Relaxed structures: IrRh2

The outermost plane of Ir on both faces of a (001) film of IrRh2 was replaced by Ni, Cu or Pt. The film has 12 atoms in its cell. They relaxed, at the in-plane lattice that an earlier step gave it.

A (001) film of IrRh2, about 11 Å thick, relaxed in PBEsol:
12
Lattice="3.7969 0 0 0 3.7969 0 0 0 22.5102" pbc="T T F"
Ir 1.898 0 6.604
Rh 0 1.898 6.572
Rh 0 0 8.397
Rh 1.898 1.898 8.404
Ir 1.898 0 10.31
Rh 0 1.898 10.3
Ir 0 0 12.2
Rh 1.898 1.898 12.21
Rh 1.898 0 14.114
Rh 0 1.898 14.106
Ir 0 0 15.906
Rh 1.898 1.898 15.939

A (001) film of IrRh2, about 11 Å thick, relaxed in r2SCAN:
12
Lattice="3.7969 0 0 0 3.7969 0 0 0 22.5102" pbc="T T F"
Rh 0 1.898 6.527
Ir 1.898 0 6.566
Rh 0 0 8.372
Rh 1.898 1.898 8.382
Ir 1.898 0 10.303
Rh 0 1.898 10.292
Ir 0 0 12.207
Rh 1.898 1.898 12.218
Rh 1.898 0 14.138
Rh 0 1.898 14.128
Ir 0 0 15.945
Rh 1.898 1.898 15.983

A (001) film of IrRh2, about 11 Å thick, with Ni for the outermost Ir, relaxed in PBEsol:
12
Lattice="3.7969 0 0 0 3.7969 0 0 0 22.3668" pbc="T T F"
Rh 0 1.898 6.567
Ni 1.898 0 6.666
Rh 0 0 8.332
Rh 1.898 1.898 8.348
Ir 1.898 0 10.235
Rh 0 1.898 10.23
Ir 0 0 12.132
Rh 1.898 1.898 12.137
Rh 1.898 0 14.035
Rh 0 1.898 14.019
Ni 0 0 15.701
Rh 1.898 1.898 15.8

A (001) film of IrRh2, about 11 Å thick, with Ni for the outermost Ir, relaxed in r2SCAN:
12
Lattice="3.7969 0 0 0 3.7969 0 0 0 22.3668" pbc="T T F"
Rh 0 1.898 6.525
Ni 1.898 0 6.63
Rh 0 0 8.306
Rh 1.898 1.898 8.325
Ir 1.898 0 10.229
Rh 0 1.898 10.221
Ir 0 0 12.138
Rh 1.898 1.898 12.146
Rh 0 1.898 14.042
Rh 1.898 0 14.061
Ni 0 0 15.737
Rh 1.898 1.898 15.842

A (001) film of IrRh2, about 11 Å thick, with Cu for the outermost Ir, relaxed in PBEsol:
12
Lattice="3.7969 0 0 0 3.7969 0 0 0 22.3668" pbc="T T F"
Cu 1.898 0 6.56
Rh 0 1.898 6.562
Rh 0 0 8.342
Rh 1.898 1.898 8.363
Ir 1.898 0 10.235
Rh 0 1.898 10.239
Ir 0 0 12.132
Rh 1.898 1.898 12.128
Rh 1.898 0 14.025
Rh 0 1.898 14.004
Cu 0 0 15.807
Rh 1.898 1.898 15.805

A (001) film of IrRh2, about 11 Å thick, with Pt for the outermost Ir, relaxed in PBEsol:
12
Lattice="3.7969 0 0 0 3.7969 0 0 0 22.3668" pbc="T T F"
Pt 1.898 0 6.473
Rh 0 1.898 6.512
Rh 0 0 8.342
Rh 1.898 1.898 8.358
Ir 1.898 0 10.221
Rh 0 1.898 10.236
Ir 0 0 12.146
Rh 1.898 1.898 12.131
Rh 1.898 0 14.025
Rh 0 1.898 14.009
Pt 0 0 15.894
Rh 1.898 1.898 15.855

A (001) film of IrRh2, about 11 Å thick, with Pt for the outermost Ir, relaxed in r2SCAN:
12
Lattice="3.7969 0 0 0 3.7969 0 0 0 22.3668" pbc="T T F"
Pt 1.898 0 6.425
Rh 0 1.898 6.47
Rh 0 0 8.319
Rh 1.898 1.898 8.338
Ir 1.898 0 10.211
Rh 0 1.898 10.23
Rh 1.898 1.898 12.137
Ir 0 0 12.156
Rh 1.898 0 14.048
Rh 0 1.898 14.028
Pt 0 0 15.942
Rh 1.898 1.898 15.897
